Crystal record: In2Al2P2BiSb (Pc)

This crystal was derived from GaAlPSb (P3m1; itself made from GaP by substitution) by replacing Ga by In, then making a 2 + 2 superlattice of Sb and Bi (11-20) planes (on the ordered crystal's own axes).

We optimised the atoms and lattice with plane-wave PBE, keeping the symmetry.

Computing times, on virtual CPUs of a shared Intel Xeon (Granite Rapids) server
Method | k-points | One run
PBE | 4×4×4 | 4.2 min on 2 CPUs
r2SCAN | 4×4×4 | 3.5 min on 1 CPU
One run is the wall time to compute the 16-atom cell from scratch, at fixed geometry with those k-points, plus any analysis of its bands, orbitals and charges, which differs between methods.

An atom moved by 0.8 Å as the cell relaxed, so its bonds may not be those that it was built with. The density of states is a broadened average over interpolated bands, and can be 20% or more from the value at the Fermi level itself. The formation energy's elemental references include orthorhombic P.

The crystal is monoclinic (Pc). Its primitive cell in extended XYZ format, in Å:
16
Lattice="7.2822 -0.0492 0 -0.0499 7.1668 0 0 0 8.3493" pbc="T T T"
Al 3.777 7.123 0.01
Al 3.731 7.128 4.217
Al 3.802 3.54 2.078
Al 3.756 3.544 6.22
P 4.434 2.361 8.275
P 4.464 2.348 4.134
P 4.409 5.944 2.161
P 4.439 5.932 6.302
In 6.944 2.081 7.579
In 7.047 2.368 3.594
In 6.919 5.665 2.858
In 7.022 5.951 6.843
Bi 1.134 0.091 0.74
Bi 1.109 3.675 1.347
Sb 1.101 0.167 4.671
Sb 1.077 3.751 5.766

Property | PBE
Formation energy (eV/atom) | −0.097
Volume per atom (Å³) | 27.23
Density of states within 0.4 eV of E_F (states/eV per atom) | 0.20

It has no band gap in PBE. The machine-learned potential MACE-MPA-0 has no result, as it relaxes the crystal to another structure.